Relaxed structures: HfSiO4

In HfSiO4, a fraction x of the Si atoms was replaced by Ge. Every composition used one cell of 12 atoms with 2 of these sites, and the atoms and the lattice relaxed.

HfSiO4 (I41/amd), relaxed in MS2 (VASP):
{"group": "I4_1/amd", "origin": 2, "cell": {"a": 6.552, "c": 5.958}, "sites": [["Hf", "4b", 0, 0.25, 0.375], ["O", "16h", 0, 0.065, 0.6935], ["Si", "4a", 0, 0.25, 0.875]]}

Hf2SiGeO8 (I-4m2), relaxed in MS2 (VASP):
{"group": "I-4m2", "cell": {"a": 6.601, "c": 6.089}, "sites": [["Ge", "2d", 0, 0.5, 0.75], ["Hf", "2a", 0, 0, 0], ["Hf", "2c", 0, 0.5, 0.25], ["O", "8i", 0, 0.1836, 0.3203], ["O", "8i", 0, 0.3111, 0.9466], ["Si", "2b", 0, 0, 0.5]]}

HfGeO4 (I41/amd), relaxed in MS2 (VASP):
{"group": "I4_1/amd", "origin": 2, "cell": {"a": 6.641, "c": 6.229}, "sites": [["Ge", "4a", 0, 0.25, 0.875], ["Hf", "4b", 0, 0.25, 0.375], ["O", "16h", 0, 0.0627, 0.68]]}
